Relaxed structures: Ge4SnC3

In Ge4SnC3, every Sn atom was replaced by Si or Pb. Each began in the structure of Ge4SnC3, and the atoms and the lattice relaxed within its symmetry.

Ge4SnC3 (P3m1), relaxed in r2SCAN (our DFT code):
{"group": "P3m1", "cell": {"a": 3.488, "c": 11.947}, "sites": [["C", "1c", "2/3", "1/3", 0.2877], ["C", "1c", "2/3", "1/3", 0.8055], ["C", "1c", "2/3", "1/3", 0.9403], ["Ge", "1a", 0, 0, 0.5462], ["Ge", "1a", 0, 0, 0.7494], ["Ge", "1a", 0, 0, 0.998], ["Ge", "1c", "2/3", "1/3", 0.452], ["Sn", "1a", 0, 0, 0.2211]]}

Ge4SnC3 (P3m1), relaxed in PBEsol (our DFT code):
{"group": "P3m1", "cell": {"a": 3.464, "c": 11.985}, "sites": [["C", "1c", "2/3", "1/3", 0.2863], ["C", "1c", "2/3", "1/3", 0.8072], ["C", "1c", "2/3", "1/3", 0.9402], ["Ge", "1a", 0, 0, 0.5496], ["Ge", "1a", 0, 0, 0.7533], ["Ge", "1a", 0, 0, 0.9965], ["Ge", "1c", "2/3", "1/3", 0.4488], ["Sn", "1a", 0, 0, 0.2181]]}

Ge4SnC3 (P3m1), relaxed in OFR2 (VASP):
{"group": "P3m1", "cell": {"a": 3.482, "c": 11.935}, "sites": [["C", "1c", "2/3", "1/3", 0.287], ["C", "1c", "2/3", "1/3", 0.8053], ["C", "1c", "2/3", "1/3", 0.9411], ["Ge", "1a", 0, 0, 0.5473], ["Ge", "1a", 0, 0, 0.7503], ["Ge", "1a", 0, 0, 0.9978], ["Ge", "1c", "2/3", "1/3", 0.4514], ["Sn", "1a", 0, 0, 0.2198]]}

Ge4SnC3 (P3m1), relaxed in HSE06 (our DFT code):
{"group": "P3m1", "cell": {"a": 3.478, "c": 11.931}, "sites": [["C", "1c", "2/3", "1/3", 0.2867], ["C", "1c", "2/3", "1/3", 0.8059], ["C", "1c", "2/3", "1/3", 0.9406], ["Ge", "1a", 0, 0, 0.5468], ["Ge", "1a", 0, 0, 0.7508], ["Ge", "1a", 0, 0, 0.9975], ["Ge", "1c", "2/3", "1/3", 0.4509], ["Sn", "1a", 0, 0, 0.2207]]}

Ge4SnC3 (P3m1), relaxed in HISS+SOC (our DFT code):
{"group": "P3m1", "cell": {"a": 3.454, "c": 11.841}, "sites": [["C", "1c", "2/3", "1/3", 0.2867], ["C", "1c", "2/3", "1/3", 0.8056], ["C", "1c", "2/3", "1/3", 0.941], ["Ge", "1a", 0, 0, 0.5465], ["Ge", "1a", 0, 0, 0.7504], ["Ge", "1a", 0, 0, 0.9977], ["Ge", "1c", "2/3", "1/3", 0.4512], ["Sn", "1a", 0, 0, 0.221]]}

Ge4SnC3 (P3m1), relaxed in LDA (CP2K):
{"group": "P3m1", "cell": {"a": 3.427, "c": 11.768}, "sites": [["C", "1c", "2/3", "1/3", 0.2865], ["C", "1c", "2/3", "1/3", 0.8061], ["C", "1c", "2/3", "1/3", 0.9407], ["Ge", "1a", 0, 0, 0.5466], ["Ge", "1a", 0, 0, 0.7501], ["Ge", "1a", 0, 0, 0.9985], ["Ge", "1c", "2/3", "1/3", 0.4512], ["Sn", "1a", 0, 0, 0.2203]]}

Ge4SiC3 (P3m1), unstable to distortion according to a learned potential, relaxed in r2SCAN (our DFT code):
{"group": "P3m1", "cell": {"a": 3.1, "c": 14.042}, "sites": [["C", "1c", "2/3", "1/3", 0.228], ["C", "1c", "2/3", "1/3", 0.848], ["C", "1c", "2/3", "1/3", 0.9547], ["Ge", "1a", 0, 0, 0.0148], ["Ge", "1a", 0, 0, 0.6061], ["Ge", "1a", 0, 0, 0.7852], ["Ge", "1c", "2/3", "1/3", 0.375], ["Si", "1a", 0, 0, 0.1883]]}

Ge4SiC3 (P3m1), unstable to distortion according to a learned potential, relaxed in PBEsol (our DFT code):
{"group": "P3m1", "cell": {"a": 3.087, "c": 13.826}, "sites": [["C", "1c", "2/3", "1/3", 0.2321], ["C", "1c", "2/3", "1/3", 0.846], ["C", "1c", "2/3", "1/3", 0.9534], ["Ge", "1a", 0, 0, 0.0156], ["Ge", "1a", 0, 0, 0.5987], ["Ge", "1a", 0, 0, 0.7811], ["Ge", "1c", "2/3", "1/3", 0.3815], ["Si", "1a", 0, 0, 0.1916]]}

Ge4SiC3 (P3m1), unstable to distortion according to a learned potential, relaxed in OFR2 (VASP):
{"group": "P3m1", "cell": {"a": 3.097, "c": 13.892}, "sites": [["C", "1c", "2/3", "1/3", 0.2308], ["C", "1c", "2/3", "1/3", 0.846], ["C", "1c", "2/3", "1/3", 0.9544], ["Ge", "1a", 0, 0, 0.0155], ["Ge", "1a", 0, 0, 0.6015], ["Ge", "1a", 0, 0, 0.7821], ["Ge", "1c", "2/3", "1/3", 0.3796], ["Si", "1a", 0, 0, 0.1901]]}

Ge4SiC3 (P3m1), unstable to distortion according to a learned potential, relaxed in HSE06 (our DFT code):
{"group": "P3m1", "cell": {"a": 3.089, "c": 14.322}, "sites": [["C", "1c", "2/3", "1/3", 0.2236], ["C", "1c", "2/3", "1/3", 0.8511], ["C", "1c", "2/3", "1/3", 0.9545], ["Ge", "1a", 0, 0, 0.0149], ["Ge", "1a", 0, 0, 0.6129], ["Ge", "1a", 0, 0, 0.7889], ["Ge", "1c", "2/3", "1/3", 0.3684], ["Si", "1a", 0, 0, 0.1857]]}

Ge4SiC3 (P3m1), unstable to distortion according to a learned potential, relaxed in HISS+SOC (our DFT code):
{"group": "P3m1", "cell": {"a": 3.079, "c": 14.201}, "sites": [["C", "1c", "2/3", "1/3", 0.2238], ["C", "1c", "2/3", "1/3", 0.8504], ["C", "1c", "2/3", "1/3", 0.9556], ["Ge", "1a", 0, 0, 0.0138], ["Ge", "1a", 0, 0, 0.614], ["Ge", "1a", 0, 0, 0.79], ["Ge", "1c", "2/3", "1/3", 0.3677], ["Si", "1a", 0, 0, 0.1847]]}

Ge4SiC3 (P3m1), unstable to distortion according to a learned potential, relaxed in LDA (CP2K):
{"group": "P3m1", "cell": {"a": 3.061, "c": 13.667}, "sites": [["C", "1c", "2/3", "1/3", 0.232], ["C", "1c", "2/3", "1/3", 0.8453], ["C", "1c", "2/3", "1/3", 0.954], ["Ge", "1a", 0, 0, 0.0151], ["Ge", "1a", 0, 0, 0.5991], ["Ge", "1a", 0, 0, 0.7816], ["Ge", "1c", "2/3", "1/3", 0.3816], ["Si", "1a", 0, 0, 0.1913]]}

Ge4PbC3 (P3m1), relaxed in r2SCAN (our DFT code):
{"group": "P3m1", "cell": {"a": 3.53, "c": 12.103}, "sites": [["C", "1c", "2/3", "1/3", 0.2955], ["C", "1c", "2/3", "1/3", 0.8046], ["C", "1c", "2/3", "1/3", 0.9373], ["Ge", "1a", 0, 0, 0.5491], ["Ge", "1a", 0, 0, 0.7503], ["Ge", "1a", 0, 0, 0.991], ["Ge", "1c", "2/3", "1/3", 0.4547], ["Pb", "1a", 0, 0, 0.2176]]}

Ge4PbC3 (P3m1), relaxed in PBEsol (our DFT code):
{"group": "P3m1", "cell": {"a": 3.509, "c": 12.108}, "sites": [["C", "1c", "2/3", "1/3", 0.2941], ["C", "1c", "2/3", "1/3", 0.8058], ["C", "1c", "2/3", "1/3", 0.9374], ["Ge", "1a", 0, 0, 0.551], ["Ge", "1a", 0, 0, 0.7526], ["Ge", "1a", 0, 0, 0.9904], ["Ge", "1c", "2/3", "1/3", 0.4528], ["Pb", "1a", 0, 0, 0.2159]]}

Ge4PbC3 (P3m1), relaxed in OFR2 (VASP):
{"group": "P3m1", "cell": {"a": 3.523, "c": 12.074}, "sites": [["C", "1c", "2/3", "1/3", 0.2947], ["C", "1c", "2/3", "1/3", 0.8042], ["C", "1c", "2/3", "1/3", 0.9383], ["Ge", "1a", 0, 0, 0.5499], ["Ge", "1a", 0, 0, 0.7513], ["Ge", "1a", 0, 0, 0.9908], ["Ge", "1c", "2/3", "1/3", 0.4544], ["Pb", "1a", 0, 0, 0.2163]]}

Ge4PbC3 (P3m1), relaxed in HSE06 (our DFT code):
{"group": "P3m1", "cell": {"a": 3.517, "c": 12.063}, "sites": [["C", "1c", "2/3", "1/3", 0.2937], ["C", "1c", "2/3", "1/3", 0.8048], ["C", "1c", "2/3", "1/3", 0.938], ["Ge", "1a", 0, 0, 0.5476], ["Ge", "1a", 0, 0, 0.7492], ["Ge", "1a", 0, 0, 0.9932], ["Ge", "1c", "2/3", "1/3", 0.4546], ["Pb", "1a", 0, 0, 0.219]]}

Ge4PbC3 (P3m1), relaxed in HISS+SOC (our DFT code):
{"group": "P3m1", "cell": {"a": 3.488, "c": 11.947}, "sites": [["C", "1c", "2/3", "1/3", 0.2928], ["C", "1c", "2/3", "1/3", 0.8047], ["C", "1c", "2/3", "1/3", 0.9391], ["Ge", "1a", 0, 0, 0.5474], ["Ge", "1a", 0, 0, 0.7493], ["Ge", "1a", 0, 0, 0.9938], ["Ge", "1c", "2/3", "1/3", 0.4542], ["Pb", "1a", 0, 0, 0.2186]]}

Ge4PbC3 (P3m1), relaxed in LDA (CP2K):
{"group": "P3m1", "cell": {"a": 3.46, "c": 11.867}, "sites": [["C", "1c", "2/3", "1/3", 0.2923], ["C", "1c", "2/3", "1/3", 0.8052], ["C", "1c", "2/3", "1/3", 0.9386], ["Ge", "1a", 0, 0, 0.5481], ["Ge", "1a", 0, 0, 0.75], ["Ge", "1a", 0, 0, 0.994], ["Ge", "1c", "2/3", "1/3", 0.4536], ["Pb", "1a", 0, 0, 0.2183]]}

Ge4PbC3 (P3m1), held on the lattice of Ge4SnC3, relaxed in r2SCAN (our DFT code):
{"group": "P3m1", "cell": {"a": 3.488, "c": 11.947}, "sites": [["C", "1c", "2/3", "1/3", 0.2947], ["C", "1c", "2/3", "1/3", 0.8043], ["C", "1c", "2/3", "1/3", 0.9385], ["Ge", "1a", 0, 0, 0.5499], ["Ge", "1a", 0, 0, 0.7506], ["Ge", "1a", 0, 0, 0.9914], ["Ge", "1c", "2/3", "1/3", 0.4544], ["Pb", "1a", 0, 0, 0.2162]]}

Ge4PbC3 (P3m1), held on the lattice of Ge4SnC3, relaxed in PBEsol (our DFT code):
{"group": "P3m1", "cell": {"a": 3.464, "c": 11.986}, "sites": [["C", "1c", "2/3", "1/3", 0.2936], ["C", "1c", "2/3", "1/3", 0.8056], ["C", "1c", "2/3", "1/3", 0.9383], ["Ge", "1a", 0, 0, 0.552], ["Ge", "1a", 0, 0, 0.7529], ["Ge", "1a", 0, 0, 0.9906], ["Ge", "1c", "2/3", "1/3", 0.4525], ["Pb", "1a", 0, 0, 0.2145]]}

Ge4PbC3 (P3m1), held on the lattice of Ge4SnC3, relaxed in OFR2 (VASP):
{"group": "P3m1", "cell": {"a": 3.482, "c": 11.936}, "sites": [["C", "1c", "2/3", "1/3", 0.2941], ["C", "1c", "2/3", "1/3", 0.8039], ["C", "1c", "2/3", "1/3", 0.9392], ["Ge", "1a", 0, 0, 0.551], ["Ge", "1a", 0, 0, 0.7516], ["Ge", "1a", 0, 0, 0.9911], ["Ge", "1c", "2/3", "1/3", 0.4542], ["Pb", "1a", 0, 0, 0.215]]}

Ge4PbC3 (P3m1), held on the lattice of Ge4SnC3, relaxed in HSE06 (our DFT code):
{"group": "P3m1", "cell": {"a": 3.478, "c": 11.936}, "sites": [["C", "1c", "2/3", "1/3", 0.2933], ["C", "1c", "2/3", "1/3", 0.8046], ["C", "1c", "2/3", "1/3", 0.9388], ["Ge", "1a", 0, 0, 0.5484], ["Ge", "1a", 0, 0, 0.7494], ["Ge", "1a", 0, 0, 0.9934], ["Ge", "1c", "2/3", "1/3", 0.4544], ["Pb", "1a", 0, 0, 0.2178]]}

Ge4PbC3 (P3m1), held on the lattice of Ge4SnC3, relaxed in HISS+SOC (our DFT code):
{"group": "P3m1", "cell": {"a": 3.454, "c": 11.849}, "sites": [["C", "1c", "2/3", "1/3", 0.2926], ["C", "1c", "2/3", "1/3", 0.8046], ["C", "1c", "2/3", "1/3", 0.9396], ["Ge", "1a", 0, 0, 0.5481], ["Ge", "1a", 0, 0, 0.7494], ["Ge", "1a", 0, 0, 0.994], ["Ge", "1c", "2/3", "1/3", 0.4541], ["Pb", "1a", 0, 0, 0.2177]]}

Ge4PbC3 (P3m1), held on the lattice of Ge4SnC3, relaxed in LDA (CP2K):
{"group": "P3m1", "cell": {"a": 3.427, "c": 11.768}, "sites": [["C", "1c", "2/3", "1/3", 0.2919], ["C", "1c", "2/3", "1/3", 0.805], ["C", "1c", "2/3", "1/3", 0.9393], ["Ge", "1a", 0, 0, 0.5488], ["Ge", "1a", 0, 0, 0.7501], ["Ge", "1a", 0, 0, 0.9943], ["Ge", "1c", "2/3", "1/3", 0.4533], ["Pb", "1a", 0, 0, 0.2173]]}
